PdPt5GeSi5 (Pmm2)

This crystal was derived from PdNi5GeSi5 (Pmm2; itself made from NiSi by substitution) by replacing Ni by Pt.

Structure relaxed by PBEsol in our DFT code. Relaxed separately: the machine-learned potential MACE-MPA-0.

Computing times, on virtual CPUs of a shared Intel Xeon (Granite Rapids) server
Method | k-points | One run
PBEsol (our DFT code) | 10×11×2 | 2.4 min on 2 CPUs
LAK (VASP) | 10×11×2 | not given
MACE-MPA-0 | n/a | under 1 s on 1 CPU
One run is the wall time to compute the 12-atom cell from scratch, at fixed geometry with those k-points, plus any analysis of its bands, orbitals and charges, which differs between methods.

The relaxed crystal lies within 0.1 Å of the higher symmetry P4mm. In a test of crystals so near a higher symmetry, about one in twenty had stopped over 1 meV per atom short of its minimum. The density of states is a broadened average over interpolated bands, and can be 20% or more from the value at the Fermi level itself.

data_PdPt5GeSi5
_symmetry_space_group_name_H-M 'Pmm2'
_symmetry_Int_Tables_number 25
_cell_length_a 3.409
_cell_length_b 3.431
_cell_length_c 14.893
_cell_angle_alpha 90
_cell_angle_beta 90
_cell_angle_gamma 90
loop_
_atom_site_label
_atom_site_fract_x
_atom_site_fract_y
_atom_site_fract_z
Si1 0 0 0.942
Si2 0.5 0.5 0.72
Si3 0 0 0.6113
Si4 0.5 0.5 0.3906
Si5 0 0 0.2796
Pt1 0 0 0.7736
Pt2 0.5 0.5 0.887
Pt3 0 0 0.443
Pt4 0 0 0.1115
Pt5 0.5 0.5 0.2301
Ge1 0.5 0.5 0.0549
Pd1 0.5 0.5 0.5564

Property | Method and value
Formation energy (eV/atom) | PBEsol gives −0.616, MACE-MPA-0 gives −0.544
Volume per atom (Å³) | PBEsol gives 14.52, MACE-MPA-0 gives 14.68
Bulk modulus (GPa) | MACE-MPA-0 gives 178
Density of states within 0.4 eV of E_F (states/eV per atom) | PBEsol gives 0.17

It has no band gap in PBEsol.

At 0 K, MACE-MPA-0 finds no imaginary vibration in a supercell of 48 atoms.